Computed properties of BaMgGa (P4/nmm)

This crystal was built from BaMgSi (P4/nmm) by replacing Si by Ga.

r2SCAN: meta-GGA DFT (our DFT code), gave the structure
PBEsol: plane-wave DFT (our DFT code), relaxed for itself

Computing times, on virtual CPUs of a shared Intel Xeon server
Method | k-points | One run
r2SCAN (our DFT code) | 9×9×5 | 2.8 min on 1 CPU
PBEsol (our DFT code) | 9×9×5 | 2.7 min on 1 CPU
LAK (VASP) | 9×9×5 | not given
HSE06 (our DFT code) | 7×7×4 | 2.4 min on 4 CPUs
HISS (our DFT code) | 7×7×4 | 2.9 min on 4 CPUs
One run is the wall time to compute the 6-atom cell from scratch, at fixed geometry with those k-points, plus any analysis of its bands, orbitals and charges, which differs between methods.

The plasma energy is the unscreened one, from the bands' slopes on the Fermi surface, which was sampled on a fine grid of its own, and not on the k-mesh. It is not the plasmon's energy, which is shifted by transitions between bands. Among metals that have been measured, Drude fits to optical data mostly come within 10% of such values for simple and noble metals. They are up to about 40% lower for transition metals and their compounds, and lower still for strongly correlated ones. The mean over directions is a root mean square, and can be far from the value in any one direction: here the values in the basal plane and along c differ by a factor of up to 4.2. The resistivity is only the part that phonons cause in a perfect, ordered crystal, by the Boltzmann equation with harmonic phonons and no thermal expansion. In tests, half of 74 compounds measured 1.1 to 2 times r2SCAN's value, or 1.2 to 2.1 times PBEsol's, in part from their defects. A quarter measured more, carbides often several times as much, and a few about a third less than was computed. The mean over directions is the inverse of the mean conductivity, and is near a polycrystal's value.

{"space_group": "P4/nmm (No. 129, origin choice 1)", "abc_angstrom": [4.772, 4.772, 8.076], "angles": [90, 90, 90], "sites": [["Mg", "2a", 0, 0, 0], ["Ga", "2c", 0, 0.5, 0.1989], ["Ba", "2c", 0.5, 0, 0.336]]}

At 0 K, r2SCAN finds no imaginary vibration in a supercell of 108 atoms.

Property | Method and value
Formation energy (eV/atom) | r2SCAN gives −0.374, PBEsol gives −0.329
Volume per atom (Å³) | r2SCAN gives 30.65, PBEsol gives 29.37
Resistivity from phonons at 300 K (mean over directions), in μΩ cm | r2SCAN gives 51.5, PBEsol gives 74.7
Drude plasma energy (mean over directions), in eV | r2SCAN gives 3.25, PBEsol gives 2.99

It has no band gap in r2SCAN. It has none in HSE06 or HISS either.